Tetragonal Mn4GeP8 from first principles

The starting structure is that of Cu4SiP8 (I41/a), with Cu replaced by Mn, and Si replaced by Ge.

Method
VASP relaxed the atoms and the lattice in PBE, with PBE PAW potentials (P, Mn_pv, Ge_d), a 520 eV cutoff, Gaussian smearing of 0.1 eV and 5×5×5 k-points along the computed cell's own vectors. The spins are collinear and spin–orbit coupling is left out, so no moment has an orbital part. An atom's moment is the part within a sphere round it, so the atoms' moments needn't add up to the cell's. In a test, such moments on V to Ni lay typically 0.2 to 0.4 μB from measured ordered moments. In a test, a search of spin orders like the one below ended with antiparallel spins for three in four known antiferromagnets, and with parallel ones for seven in eight ferromagnets.

Computing times, on virtual CPUs of a shared Intel Xeon server
Method | k-points | Work | Runs | Total CPU time
PBE (VASP) | 5×5×5 | 1 cell of 26 atoms, relaxed | 5 | 9.7 h
A total includes any relaxation, mostly from another method's geometry, and further runs for band edges, spin states, other properties or references, whose cells and meshes can differ.

The atoms moved far, or the cell changed much in shape, as it relaxed. So its bonds may not be those of the starting structure. The PBE formation energy is against the pure elements, each relaxed by the same method, and has no fitted corrections. In a test on known compounds, such values lay typically 0.05 eV per atom from measured enthalpies, and over 0.18 in one case of ten. It doesn't show whether the crystal is stable against other compounds.

Structure
The crystal is tetragonal (I41/a). Its 26-atom cell in POSCAR format:
Mn4GeP8
1.0
-5.5878 5.5878 3.2962
5.5878 -5.5878 3.2962
5.5878 5.5878 -3.2962
P Mn Ge
16 8 2
Direct
0.1199 0.4056 0.5626
0.1556 0.093 0.7857
0.4427 0.8801 0.2857
0.907 0.6927 0.0626
0.6301 0.8444 0.9374
0.5944 0.157 0.7143
0.3073 0.3699 0.2143
0.843 0.5573 0.4374
0.9454 0.3944 0.1358
0.5596 0.1954 0.051
0.1444 0.5086 0.949
0.2586 0.8096 0.8642
0.8046 0.8556 0.3642
0.1904 0.0546 0.449
0.6056 0.7414 0.551
0.4914 0.4404 0.6358
0.1072 0.7421 0.2997
0.5575 0.3572 0.8651
0.4921 0.6924 0.1349
0.4424 0.8075 0.7003
0.6428 0.5079 0.2003
0.1925 0.8928 0.6349
0.2579 0.5576 0.3651
0.3076 0.4425 0.7997
0 0 0
0.75 0.25 0.5

Spin moments in μB, in the same order of atoms:
PBE: −0.06 −0.06 −0.06 −0.06 −0.06 −0.06 −0.06 −0.06 −0.04 −0.04 −0.04 −0.04 −0.04 −0.04 −0.04 −0.04 1.15 1.15 1.15 1.15 1.15 1.15 1.15 1.15 0.04 0.04

Results
Property | Method and value
Net spin moment of the 26-atom cell | PBE gives 8.38 μB
Formation energy | PBE gives −0.111 eV/atom
Volume | PBE gives 15.83 Å³ per atom

In PBE the state given has parallel spins, and no gap or one of under 0.1 eV. Its spins started with sizes of 4 μB on Mn. The crystal was first relaxed from a start with parallel spins, and two other patterns of signs were then tried at that geometry. The first state is the one given. The nearest other had antiparallel spins that don't cancel, with a net moment of 5.91 μB for this cell, and lay 9 meV per atom of Mn above it. So small a difference leaves the true order open. The relaxation kept the symmetry of the atoms and their starting spins. Any distortions of under 0.02 Å were then averaged out.